Crystal record: In2Sb3GaTe9 (Cm)

This crystal was built from Bi2Sb3GaTe9 (Cm; itself made from BiSbTe3 by substitution) by replacing Bi by In.

How was it computed?
The geometry is from r2SCAN+D3(BJ) (VASP, 450 eV cutoff) under symmetry constraints. Single-point runs followed with optPBE-vdW (VASP). Values from rev-vdW-DF2 (VASP) follow a separate relaxation.

Computing times, on virtual CPUs of a shared Intel Xeon server
Method | k-points | One run
r2SCAN+D3(BJ) (VASP) | 7×7×7 | not given
r2SCAN+D3(BJ) (GPAW) | 7×7×7 | 65 min on 8 CPUs
rev-vdW-DF2 (VASP) | 7×7×7 | not given
optPBE-vdW (VASP) | 7×7×7 | not given
One run is the wall time to compute the 15-atom cell from scratch, at fixed geometry with those k-points, plus any analysis of its bands, orbitals and charges, which differs between methods.

optPBE-vdW is a nonlocal van der Waals functional whose exchange was fitted to molecular dimers. The density of states is a broadened average over interpolated bands, and can be 20% or more from the value at the Fermi level itself.

Where are the atoms?
The crystal is monoclinic, Cm (No. 8), with a = 20.666 Å, b = 4.177 Å, c = 13.901 Å, β = 127.1°. Its sites are Ga 2a (0.2127, 0, 0.2212); Sb 2a (0.4730, 0, 0.1342), 2a (0.1393, 0, 0.4636), 2a (0.8036, 0, 0.8021); Te 2a (0.9895, 0, 0.9772), 2a (0.7103, 0, 0.0873), 2a (0.9543, 0, 0.2631), 2a (0.6603, 0, 0.3086), 2a (0.3710, 0, 0.4016), 2a (0.6178, 0, 0.5900), 2a (0.3252, 0, 0.6480), 2a (0.0430, 0, 0.7403), 2a (0.2859, 0, 0.9325); In 2a (0.8720, 0, 0.5470), 2a (0.5419, 0, 0.8834).

What does the calculation predict?
Method | Formation energy (eV/atom) | Volume per atom (Å³) | Density of states within 0.4 eV of E_F (states/eV per atom)
r2SCAN+D3(BJ) | −0.227 | 31.88 | 0.16
rev-vdW-DF2 | −0.166 | 31.27 | 0.34
optPBE-vdW | n/a | n/a | 0.23

It has no band gap in r2SCAN+D3(BJ), and the states at the Fermi level are mainly Te p.